Relaxed structures: ReO2

In ReO2, every Re atom was replaced by Mn or Te. Each began in the structure of ReO2, and the atoms and the lattice relaxed within its symmetry.

ReO2 (P42/mnm), unstable to distortion according to a learned potential, relaxed in PBEsol (VASP):
{"group": "P4_2/mnm", "cell": {"a": 4.906, "c": 2.68}, "sites": [["O", "4f", 0.2187, 0.7813, 0.5], ["Re", "2a", 0, 0, 0]]}

ReO2 (P42/mnm), unstable to distortion according to a learned potential, relaxed in vdW-DF (SIESTA):
{"group": "P4_2/mnm", "cell": {"a": 4.945, "c": 2.76}, "sites": [["O", "4f", 0.2176, 0.7824, 0.5], ["Re", "2a", 0, 0, 0]]}

MnO2 (P42/mnm), spin-polarized, not the ground state, relaxed in vdW-DF (SIESTA):
{"group": "P4_2/mnm", "cell": {"a": 4.498, "c": 2.917}, "sites": [["Mn", "2a", 0, 0, 0], ["O", "4f", 0.1944, 0.8056, 0.5]]}

MnO2 (P42/mnm), held on the lattice of ReO2, spin-polarized, relaxed in PBEsol (VASP):
{"group": "P4_2/mnm", "cell": {"a": 4.906, "c": 2.68}, "sites": [["Mn", "2a", 0, 0, 0], ["O", "4f", 0.1873, 0.8127, 0.5]]}
